Relaxed structures: TaSnS4

Sheets with different numbers of (100) layers were taken from layered TaSnS4, stacked as in the bulk. Indices refer to the conventional cell of the ordered crystal (P21/m). Each sheet stands free in vacuum, and its atoms and in-plane lattice relaxed.

TaSnS4 (P21/m), relaxed in r2SCAN+rVV10:
{"group": "P2_1/m", "cell": {"a": 5.884, "b": 3.507, "c": 12.453, "beta": 90.44}, "sites": [["S", "2e", 0.2324, 0.75, 0.8056], ["S", "2e", 0.2425, 0.75, 0.2769], ["S", "2e", 0.2533, 0.25, 0.543], ["S", "2e", 0.2656, 0.25, 0.0418], ["Sn", "2e", 0.0011, 0.25, 0.3721], ["Ta", "2e", 0.0074, 0.75, 0.1077]]}

A sheet of TaSnS4 (P21/m), 1 layer, relaxed in r2SCAN+D3(BJ):
12
Lattice="12.4352 0 0 0 3.5111 0 0 0 16.1435" pbc="T T F"
S 0.506 0.878 6.509
S 6.725 0.878 6.572
S 3.446 2.633 6.658
S 10.008 2.633 6.701
Ta 1.344 2.633 8.023
Sn 4.628 0.878 8.088
Ta 11.091 0.878 8.121
Sn 7.807 2.633 8.056
S 2.427 0.878 9.442
S 8.989 0.878 9.485
S 5.71 2.633 9.572
S 11.929 2.633 9.635

A sheet of TaSnS4 (P21/m), 1 layer, relaxed in rVV10:
12
Lattice="12.6682 0 0 0 3.5642 0 0 0 16.1435" pbc="T T F"
S 0.514 0.891 6.493
S 6.842 0.891 6.534
S 3.477 2.673 6.644
S 10.226 2.673 6.681
Ta 1.371 2.673 8.022
Sn 7.955 2.673 8.042
Sn 4.714 0.891 8.102
Ta 11.297 0.891 8.121
S 2.442 0.891 9.463
S 9.191 0.891 9.499
S 5.827 2.673 9.61
S 12.155 2.673 9.651

A sheet of TaSnS4 (P21/m), 1 layer, relaxed in r2SCAN+rVV10:
12
Lattice="12.4304 0 0 0 3.5091 0 0 0 16.1435" pbc="T T F"
S 0.505 0.877 6.508
S 6.723 0.877 6.571
S 3.444 2.632 6.657
S 10.004 2.632 6.701
Ta 1.343 2.632 8.022
Sn 4.626 0.877 8.087
Ta 11.088 0.877 8.121
Sn 7.804 2.632 8.057
S 2.426 0.877 9.442
S 8.987 0.877 9.487
S 5.708 2.632 9.573
S 11.925 2.632 9.636

A sheet of TaSnS4 (P21/m), 2 layers, relaxed in r2SCAN+D3(BJ):
24
Lattice="12.4392 0 0 0 3.5072 0 0 0 21.9647" pbc="T T F"
S 0.51 0.877 6.481
S 6.74 0.877 6.534
S 3.444 2.63 6.621
S 10.018 2.63 6.671
Sn 4.636 0.877 8.038
Ta 1.344 2.63 8.003
Sn 7.817 2.63 8.024
Ta 11.098 0.877 8.094
S 2.436 0.877 9.411
S 9.002 0.877 9.459
S 5.711 2.63 9.525
S 11.935 2.63 9.605
S 0.568 0.877 12.36
S 6.793 0.877 12.44
S 3.502 2.63 12.506
S 10.067 2.63 12.553
Sn 4.687 0.877 13.94
Ta 1.406 2.63 13.871
Sn 7.867 2.63 13.927
Ta 11.159 0.877 13.962
S 2.486 0.877 15.294
S 9.059 0.877 15.344
S 5.764 2.63 15.43
S 11.994 2.63 15.483

A sheet of TaSnS4 (P21/m), 2 layers, relaxed in rVV10:
24
Lattice="12.6883 0 0 0 3.5631 0 0 0 21.9647" pbc="T T F"
S 0.516 0.891 6.476
S 6.869 0.891 6.527
S 3.479 2.672 6.624
S 10.24 2.672 6.671
Ta 1.369 2.672 8.016
Sn 7.973 2.672 8.047
Sn 4.726 0.891 8.066
Ta 11.317 0.891 8.104
S 2.45 0.891 9.446
S 9.222 0.891 9.502
S 5.823 2.672 9.588
S 12.174 2.672 9.632
S 0.58 0.891 12.333
S 6.932 0.891 12.377
S 3.532 2.672 12.463
S 10.304 2.672 12.519
Sn 4.782 0.891 13.918
Ta 11.385 0.891 13.949
Ta 1.437 2.672 13.861
Sn 8.029 2.672 13.899
S 2.514 0.891 15.294
S 9.275 0.891 15.341
S 5.885 2.672 15.438
S 12.238 2.672 15.488

A sheet of TaSnS4 (P21/m), 2 layers, relaxed in r2SCAN+rVV10:
24
Lattice="12.4399 0 0 0 3.5078 0 0 0 21.9647" pbc="T T F"
S 0.511 0.877 6.471
S 6.743 0.877 6.523
S 3.444 2.631 6.61
S 10.021 2.631 6.663
Sn 4.638 0.877 8.026
Ta 1.344 2.631 7.993
Sn 7.818 2.631 8.016
Ta 11.101 0.877 8.085
S 2.438 0.877 9.402
S 9.004 0.877 9.451
S 5.712 2.631 9.516
S 11.938 2.631 9.599
S 0.567 0.877 12.366
S 6.793 0.877 12.449
S 3.5 2.631 12.513
S 10.066 2.631 12.563
Sn 4.686 0.877 13.949
Ta 1.403 2.631 13.879
Sn 7.866 2.631 13.939
Ta 11.16 0.877 13.972
S 2.484 0.877 15.301
S 9.06 0.877 15.355
S 5.762 2.631 15.442
S 11.993 2.631 15.494
